Relaxed structures: TiAg2Al

The outermost plane of Ti on both faces of a (110) film of TiAg2Al was replaced by Nb, Ta or W. The film has 16 atoms in its cell. They relaxed, at the in-plane lattice that an earlier step gave it.

A (110) film of TiAg2Al, about 8 Å thick, spin-polarized, relaxed in PBEsol (our DFT code):
16
Lattice="7.4107 0 0 0 4.1837 0 0 0 19.2755" pbc="T T F"
Al 0 2.092 6.395
Ag 1.691 0 6.531
Ag 5.72 0 6.531
Ti 3.705 2.092 6.62
Ti 3.705 0 8.515
Al 0 0 8.584
Ag 1.73 2.092 8.617
Ag 5.68 2.092 8.617
Ag 1.73 0 10.659
Ag 5.68 0 10.659
Al 0 2.092 10.691
Ti 3.705 2.092 10.76
Ti 3.705 0 12.656
Ag 1.691 2.092 12.744
Ag 5.72 2.092 12.744
Al 0 0 12.88

A (110) film of TiAg2Al, about 8 Å thick, spin-polarized, relaxed in vdW-DF-C09 (SIESTA):
16
Lattice="7.4107 0 0 0 4.1837 0 0 0 19.2755" pbc="T T F"
Al 0 2.092 6.314
Ag 1.738 0 6.488
Ag 5.672 0 6.488
Ti 3.705 2.092 6.601
Ti 3.705 0 8.526
Al 0 0 8.561
Ag 1.744 2.092 8.609
Ag 5.666 2.092 8.609
Ag 1.744 0 10.666
Ag 5.666 0 10.666
Al 0 2.092 10.714
Ti 3.705 2.092 10.749
Ti 3.705 0 12.674
Ag 1.738 2.092 12.787
Ag 5.672 2.092 12.787
Al 0 0 12.961

A (110) film of TiAg2Al, about 8 Å thick, with Nb for the outermost Ti, relaxed in PBEsol (our DFT code):
16
Lattice="7.4107 0 0 0 4.1837 0 0 0 19.485" pbc="T T F"
Al 0 2.092 6.44
Ag 1.706 0 6.634
Ag 5.704 0 6.634
Nb 3.705 2.092 6.848
Al 0 0 8.661
Ti 3.705 0 8.704
Ag 1.666 2.092 8.718
Ag 5.745 2.092 8.718
Ag 1.666 0 10.767
Ag 5.745 0 10.767
Al 0 2.092 10.824
Ti 3.705 2.092 10.781
Nb 3.705 0 12.637
Ag 1.706 2.092 12.851
Ag 5.704 2.092 12.851
Al 0 0 13.045

A (110) film of TiAg2Al, about 8 Å thick, with Nb for the outermost Ti, relaxed in r2SCAN (VASP):
16
Lattice="7.4107 0 0 0 4.1837 0 0 0 19.485" pbc="T T F"
Al 0 2.092 6.437
Ag 1.681 0 6.577
Ag 5.73 0 6.577
Nb 3.705 2.092 6.77
Ti 3.705 0 8.646
Al 0 0 8.659
Ag 1.679 2.092 8.713
Ag 5.732 2.092 8.713
Ag 1.679 0 10.772
Ag 5.732 0 10.772
Al 0 2.092 10.826
Ti 3.705 2.092 10.839
Nb 3.705 0 12.715
Ag 1.681 2.092 12.908
Ag 5.73 2.092 12.908
Al 0 0 13.048

A (110) film of TiAg2Al, about 8 Å thick, with Nb for the outermost Ti, relaxed in vdW-DF-C09 (SIESTA):
16
Lattice="7.4107 0 0 0 4.1837 0 0 0 19.485" pbc="T T F"
Al 0 2.092 6.357
Ag 1.74 0 6.583
Ag 5.67 0 6.583
Nb 3.705 2.092 6.835
Al 0 0 8.635
Ti 3.705 0 8.705
Ag 1.675 2.092 8.713
Ag 5.736 2.092 8.713
Ag 1.675 0 10.772
Ag 5.736 0 10.772
Ti 3.705 2.092 10.78
Al 0 2.092 10.85
Nb 3.705 0 12.65
Ag 1.74 2.092 12.902
Ag 5.67 2.092 12.902
Al 0 0 13.128

A (110) film of TiAg2Al, about 8 Å thick, with Ta for the outermost Ti, relaxed in PBEsol (our DFT code):
16
Lattice="7.4107 0 0 0 4.1837 0 0 0 19.485" pbc="T T F"
Al 0 2.092 6.368
Ag 1.811 0 6.616
Ag 5.6 0 6.616
Ta 3.705 2.092 7.042
Al 0 0 8.523
Ag 1.552 2.092 8.72
Ag 5.859 2.092 8.72
Ti 3.705 0 8.857
Ti 3.705 2.092 10.628
Ag 1.552 0 10.765
Ag 5.859 0 10.765
Al 0 2.092 10.962
Ta 3.705 0 12.443
Ag 1.811 2.092 12.869
Ag 5.6 2.092 12.869
Al 0 0 13.117

A (110) film of TiAg2Al, about 8 Å thick, with Ta for the outermost Ti, relaxed in r2SCAN (VASP):
16
Lattice="7.4107 0 0 0 4.1837 0 0 0 19.485" pbc="T T F"
Al 0 2.092 6.395
Ag 1.752 0 6.559
Ag 5.658 0 6.559
Ta 3.705 2.092 6.878
Al 0 0 8.581
Ti 3.705 0 8.741
Ag 1.617 2.092 8.709
Ag 5.793 2.092 8.709
Ti 3.705 2.092 10.744
Ag 1.617 0 10.776
Ag 5.793 0 10.776
Al 0 2.092 10.904
Ta 3.705 0 12.607
Ag 1.752 2.092 12.926
Ag 5.658 2.092 12.926
Al 0 0 13.09

A (110) film of TiAg2Al, about 8 Å thick, with Ta for the outermost Ti, relaxed in vdW-DF-C09 (SIESTA):
16
Lattice="7.4107 0 0 0 4.1837 0 0 0 19.485" pbc="T T F"
Al 0 2.092 6.3
Ag 1.816 0 6.566
Ag 5.595 0 6.566
Ta 3.705 2.092 6.995
Al 0 0 8.529
Ag 1.584 2.092 8.715
Ag 5.827 2.092 8.715
Ti 3.705 0 8.824
Ti 3.705 2.092 10.661
Ag 1.584 0 10.77
Ag 5.827 0 10.77
Al 0 2.092 10.956
Ta 3.705 0 12.49
Ag 1.816 2.092 12.919
Ag 5.595 2.092 12.919
Al 0 0 13.185

A (110) film of TiAg2Al, about 8 Å thick, with W for the outermost Ti, relaxed in PBEsol (our DFT code):
16
Lattice="7.4107 0 0 0 4.1837 0 0 0 19.485" pbc="T T F"
Al 0 2.092 6.4
Ag 1.777 0 6.614
Ag 5.634 0 6.614
W 3.705 2.092 7.057
Al 0 0 8.571
Ti 3.705 0 8.703
Ag 1.583 2.092 8.723
Ag 5.827 2.092 8.723
Ag 1.583 0 10.762
Ag 5.827 0 10.762
Ti 3.705 2.092 10.782
Al 0 2.092 10.914
W 3.705 0 12.428
Ag 1.777 2.092 12.871
Ag 5.634 2.092 12.871
Al 0 0 13.085

A (110) film of TiAg2Al, about 8 Å thick, with W for the outermost Ti, relaxed in r2SCAN (VASP):
16
Lattice="7.4107 0 0 0 4.1837 0 0 0 19.485" pbc="T T F"
Al 0 2.092 6.439
Ag 1.702 0 6.533
Ag 5.709 0 6.533
W 3.705 2.092 6.885
Ti 3.705 0 8.55
Al 0 0 8.634
Ag 1.668 2.092 8.726
Ag 5.743 2.092 8.726
Ag 1.668 0 10.759
Ag 5.743 0 10.759
Al 0 2.092 10.851
Ti 3.705 2.092 10.935
W 3.705 0 12.6
Al 0 0 13.046
Ag 1.702 2.092 12.952
Ag 5.709 2.092 12.952

A (110) film of TiAg2Al, about 8 Å thick, with W for the outermost Ti, relaxed in vdW-DF-C09 (SIESTA):
16
Lattice="7.4107 0 0 0 4.1837 0 0 0 19.485" pbc="T T F"
Al 0 2.092 6.351
Ag 1.767 0 6.554
Ag 5.643 0 6.554
W 3.705 2.092 6.965
Al 0 0 8.598
Ti 3.705 0 8.636
Ag 1.646 2.092 8.727
Ag 5.765 2.092 8.727
Ag 1.646 0 10.758
Ag 5.765 0 10.758
Ti 3.705 2.092 10.849
Al 0 2.092 10.887
W 3.705 0 12.52
Ag 1.767 2.092 12.931
Ag 5.643 2.092 12.931
Al 0 0 13.134
